Relaxed structures: PdNiAuIn2

One point defect at a time was put into PdNiAuIn2: Au-on-Ni antisite (next to 1 Au, 7 In and 3 Ni); Ni-on-Pd antisite (next to 4 Au, 4 In and 3 Pd); Pd-on-In antisite (next to 3 Au and 6 Pd). The perfect cell has 30 atoms. Its lattice was held, and the atoms relaxed.

PdNiAuIn2 (P3m1), relaxed in PBEsol:
{"group": "P3m1", "cell": {"a": 4.399, "c": 10.652}, "sites": [["Au", "1a", 0, 0, 0.1707], ["Au", "1b", "1/3", "2/3", 0.3074], ["In", "1a", 0, 0, 0.685], ["In", "1b", "1/3", "2/3", 0.8334], ["In", "1c", "2/3", "1/3", 0.03], ["In", "1c", "2/3", "1/3", 0.4698], ["Ni", "1a", 0, 0, 0.9307], ["Ni", "1b", "1/3", "2/3", 0.0697], ["Pd", "1a", 0, 0, 0.4267], ["Pd", "1b", "1/3", "2/3", 0.5766]]}

PdNiAuIn2 (P3m1), relaxed in r2SCAN+rVV10:
{"group": "P3m1", "cell": {"a": 4.402, "c": 10.685}, "sites": [["Au", "1a", 0, 0, 0.1698], ["Au", "1b", "1/3", "2/3", 0.3071], ["In", "1a", 0, 0, 0.6855], ["In", "1b", "1/3", "2/3", 0.8339], ["In", "1c", "2/3", "1/3", 0.0279], ["In", "1c", "2/3", "1/3", 0.4716], ["Ni", "1a", 0, 0, 0.9302], ["Ni", "1b", "1/3", "2/3", 0.0698], ["Pd", "1a", 0, 0, 0.4266], ["Pd", "1b", "1/3", "2/3", 0.5776]]}

A neutral Au-on-Ni antisite (next to 1 Au, 7 In and 3 Ni) in PdNiAuIn2 (P3m1), 30-atom cell, relaxed in r2SCAN:
{"group": "P31m", "cell": {"a": 7.665, "c": 10.732}, "sites": [["Au", "1a", 0, 0, 0.0799], ["Au", "1a", 0, 0, 0.8259], ["Au", "2b", "1/3", "2/3", 0.8287], ["Au", "3c", 0, 0.3352, 0.693], ["In", "1a", 0, 0, 0.3275], ["In", "2b", "1/3", "2/3", 0.3167], ["In", "3c", 0, 0.3519, 0.1678], ["In", "3c", 0, 0.6571, 0.9605], ["In", "3c", 0, 0.6671, 0.5303], ["Ni", "2b", "1/3", "2/3", 0.0689], ["Ni", "3c", 0, 0.3262, 0.931], ["Pd", "1a", 0, 0, 0.576], ["Pd", "2b", "1/3", "2/3", 0.5723], ["Pd", "3c", 0, 0.3353, 0.4233]]}

A neutral Au-on-Ni antisite (next to 1 Au, 7 In and 3 Ni) in PdNiAuIn2 (P3m1), 30-atom cell, relaxed in PBEsol:
{"group": "P31m", "cell": {"a": 7.62, "c": 10.652}, "sites": [["Au", "1a", 0, 0, 0.1753], ["Au", "1a", 0, 0, 0.9216], ["Au", "2b", "1/3", "2/3", 0.1726], ["Au", "3c", 0, 0.665, 0.3071], ["In", "1a", 0, 0, 0.6731], ["In", "2b", "1/3", "2/3", 0.683], ["In", "3c", 0, 0.3329, 0.4677], ["In", "3c", 0, 0.3428, 0.0415], ["In", "3c", 0, 0.6485, 0.8315], ["Ni", "2b", "1/3", "2/3", 0.9318], ["Ni", "3c", 0, 0.6738, 0.0689], ["Pd", "1a", 0, 0, 0.4243], ["Pd", "2b", "1/3", "2/3", 0.4274], ["Pd", "3c", 0, 0.6647, 0.5753]]}

A neutral Au-on-Ni antisite (next to 1 Au, 7 In and 3 Ni) in PdNiAuIn2 (P3m1), 30-atom cell, relaxed in r2SCAN+rVV10:
{"group": "P31m", "cell": {"a": 7.624, "c": 10.685}, "sites": [["Au", "1a", 0, 0, 0.1745], ["Au", "1a", 0, 0, 0.9205], ["Au", "2b", "1/3", "2/3", 0.1717], ["Au", "3c", 0, 0.6649, 0.307], ["In", "1a", 0, 0, 0.6728], ["In", "2b", "1/3", "2/3", 0.6834], ["In", "3c", 0, 0.3329, 0.4695], ["In", "3c", 0, 0.3428, 0.0395], ["In", "3c", 0, 0.6483, 0.832], ["Ni", "2b", "1/3", "2/3", 0.9313], ["Ni", "3c", 0, 0.6737, 0.0692], ["Pd", "1a", 0, 0, 0.4239], ["Pd", "2b", "1/3", "2/3", 0.4273], ["Pd", "3c", 0, 0.6647, 0.5764]]}

A neutral Ni-on-Pd antisite (next to 4 Au, 4 In and 3 Pd) in PdNiAuIn2 (P3m1), 30-atom cell, relaxed in r2SCAN:
{"group": "P31m", "cell": {"a": 7.665, "c": 10.732}, "sites": [["Au", "1a", 0, 0, 0.8263], ["Au", "2b", "1/3", "2/3", 0.8284], ["Au", "3c", 0, 0.3233, 0.6898], ["In", "1a", 0, 0, 0.3207], ["In", "2b", "1/3", "2/3", 0.3145], ["In", "3c", 0, 0.3316, 0.1659], ["In", "3c", 0, 0.667, 0.9712], ["In", "3c", 0, 0.6754, 0.5345], ["Ni", "1a", 0, 0, 0.0693], ["Ni", "1a", 0, 0, 0.5766], ["Ni", "2b", "1/3", "2/3", 0.0687], ["Ni", "3c", 0, 0.3336, 0.9292], ["Pd", "2b", "1/3", "2/3", 0.5717], ["Pd", "3c", 0, 0.3352, 0.4228]]}

A neutral Ni-on-Pd antisite (next to 4 Au, 4 In and 3 Pd) in PdNiAuIn2 (P3m1), 30-atom cell, relaxed in PBEsol:
{"group": "P31m", "cell": {"a": 7.62, "c": 10.652}, "sites": [["Au", "1a", 0, 0, 0.1751], ["Au", "2b", "1/3", "2/3", 0.1728], ["Au", "3c", 0, 0.6753, 0.3101], ["In", "1a", 0, 0, 0.6788], ["In", "2b", "1/3", "2/3", 0.6852], ["In", "3c", 0, 0.3247, 0.4636], ["In", "3c", 0, 0.333, 0.031], ["In", "3c", 0, 0.6686, 0.8335], ["Ni", "1a", 0, 0, 0.4233], ["Ni", "1a", 0, 0, 0.9314], ["Ni", "2b", "1/3", "2/3", 0.9319], ["Ni", "3c", 0, 0.6665, 0.0708], ["Pd", "2b", "1/3", "2/3", 0.4285], ["Pd", "3c", 0, 0.665, 0.5759]]}

A neutral Ni-on-Pd antisite (next to 4 Au, 4 In and 3 Pd) in PdNiAuIn2 (P3m1), 30-atom cell, relaxed in r2SCAN+rVV10:
{"group": "P31m", "cell": {"a": 7.624, "c": 10.685}, "sites": [["Au", "1a", 0, 0, 0.1741], ["Au", "2b", "1/3", "2/3", 0.172], ["Au", "3c", 0, 0.6762, 0.3101], ["In", "1a", 0, 0, 0.6793], ["In", "2b", "1/3", "2/3", 0.6855], ["In", "3c", 0, 0.3245, 0.4652], ["In", "3c", 0, 0.3329, 0.029], ["In", "3c", 0, 0.6685, 0.834], ["Ni", "1a", 0, 0, 0.4231], ["Ni", "1a", 0, 0, 0.9308], ["Ni", "2b", "1/3", "2/3", 0.9315], ["Ni", "3c", 0, 0.6664, 0.071], ["Pd", "2b", "1/3", "2/3", 0.4281], ["Pd", "3c", 0, 0.6647, 0.5769]]}

A neutral Pd-on-In antisite (next to 3 Au and 6 Pd) in PdNiAuIn2 (P3m1), 30-atom cell, relaxed in r2SCAN:
{"group": "P31m", "cell": {"a": 7.665, "c": 10.732}, "sites": [["Au", "3c", 0, 0.3233, 0.8306], ["Au", "3c", 0, 0.658, 0.6931], ["In", "1a", 0, 0, 0.9799], ["In", "2b", "1/3", "2/3", 0.5468], ["In", "2b", "1/3", "2/3", 0.9702], ["In", "3c", 0, 0.3113, 0.3187], ["In", "3c", 0, 0.6545, 0.1673], ["Ni", "3c", 0, 0.3298, 0.0717], ["Ni", "3c", 0, 0.666, 0.9313], ["Pd", "1a", 0, 0, 0.4561], ["Pd", "3c", 0, 0.3151, 0.5737], ["Pd", "3c", 0, 0.6408, 0.4238]]}

A neutral Pd-on-In antisite (next to 3 Au and 6 Pd) in PdNiAuIn2 (P3m1), 30-atom cell, relaxed in PBEsol:
{"group": "P31m", "cell": {"a": 7.62, "c": 10.652}, "sites": [["Au", "3c", 0, 0.3427, 0.3067], ["Au", "3c", 0, 0.6762, 0.171], ["In", "1a", 0, 0, 0.0226], ["In", "2b", "1/3", "2/3", 0.0327], ["In", "2b", "1/3", "2/3", 0.4492], ["In", "3c", 0, 0.3452, 0.8317], ["In", "3c", 0, 0.6871, 0.6814], ["Ni", "3c", 0, 0.3337, 0.0683], ["Ni", "3c", 0, 0.6698, 0.9293], ["Pd", "1a", 0, 0, 0.5461], ["Pd", "3c", 0, 0.3585, 0.5739], ["Pd", "3c", 0, 0.6878, 0.4268]]}

A neutral Pd-on-In antisite (next to 3 Au and 6 Pd) in PdNiAuIn2 (P3m1), 30-atom cell, relaxed in r2SCAN+rVV10:
{"group": "P31m", "cell": {"a": 7.624, "c": 10.685}, "sites": [["Au", "3c", 0, 0.3427, 0.3067], ["Au", "3c", 0, 0.6767, 0.17], ["In", "1a", 0, 0, 0.0204], ["In", "2b", "1/3", "2/3", 0.0299], ["In", "2b", "1/3", "2/3", 0.4519], ["In", "3c", 0, 0.3452, 0.8325], ["In", "3c", 0, 0.6879, 0.6816], ["Ni", "3c", 0, 0.334, 0.0687], ["Ni", "3c", 0, 0.67, 0.9287], ["Pd", "1a", 0, 0, 0.5452], ["Pd", "3c", 0, 0.3595, 0.5756], ["Pd", "3c", 0, 0.6865, 0.4264]]}
